Orthorhombic Si2H6Cl5SeTa from first principles

This crystal was modelled from C2H6Cl5SeTa (Cmc21) by replacing C by Si.

Structure relaxed by HSE06+D3 in the program VASP. Also run on that structure: r2SCAN+D3(BJ)+SOC (our DFT code) and the hybrid PBEsol0+SOC (our DFT code). Relaxed separately: r2SCAN+D3(BJ) (our DFT code).

Computing times, on virtual CPUs of a shared AMD EPYC server
Method | k-points | One run
HSE06+D3 (VASP) | 2×2×2 | not given
r2SCAN+D3(BJ) (our DFT code) | 3×3×2 | 99 s on 1 CPU
r2SCAN+D3(BJ)+SOC (our DFT code) | 3×3×2 | 77 s on 4 CPUs
TASK (GPAW) | 3×3×2 | not given
PBEsol0+SOC (our DFT code) | 2×2×1 | 1.8 min on 4 CPUs
One run is the wall time to compute the 30-atom cell from scratch, at fixed geometry with those k-points, plus any analysis of its bands, orbitals and charges, which differs between methods. Semilocal runs correct the energies, forces and stresses of HSE06+D3 (VASP) for a coarse k-mesh, and a single run's time leaves them out.

HSE06+D3 (VASP): In tests on layered crystals, this functional mostly had a layer's own lattice within 1%, but put the layers 2 to 3% too far apart. PBEsol0 is a global hybrid on PBEsol. The HSE06+D3 k-mesh is coarse, which can put its gap about 0.05 eV off.

The crystal is orthorhombic, Cmc21 (No. 36), with a = 8.423 Å, b = 13.260 Å, c = 11.410 Å. Its sites are H 8b (0.176, 0.3623, 0.0847), 8b (0.149, 0.0664, 0.4333), 8b (0.326, 0.0436, 0.0455); Si 8b (0.301, 0.0581, 0.4962); Cl 4a (0, 0.0488, 0.7354), 8b (0.227, 0.2663, 0.3087), 4a (0, 0.1746, 0.9976), 4a (0, 0.7242, 0.1097); Se 4a (0, 0.5773, 0.3571); Ta 4a (0, 0.2126, 0.7992). Ta has 5 Cl at 2.29 to 2.32 and 1 Se at 2.86 Å; Si has 3 H at 1.47 to 1.48 and 1 Se at 2.32 Å.

Property | Method and value
Band gap (eV) | HSE06+D3 gives 3.65, r2SCAN+D3(BJ) gives 2.85, r2SCAN+D3(BJ)+SOC gives 2.84, PBEsol0+SOC gives 4.25
Formation energy (eV/atom) | r2SCAN+D3(BJ) gives −0.714
Volume per atom (Å³) | HSE06+D3 gives 21.24, r2SCAN+D3(BJ) gives 19.80
Harmonic-mean hole mass (m_e) | r2SCAN+D3(BJ) gives 4.34

In HSE06+D3 the gap is direct; the valence edge is mainly Se p and Cl p; the conduction edge is mainly Ta d.

At 0 K, rVV10 in our DFT code finds it unstable, with imaginary vibration at the zone centre (down to 42i cm⁻¹).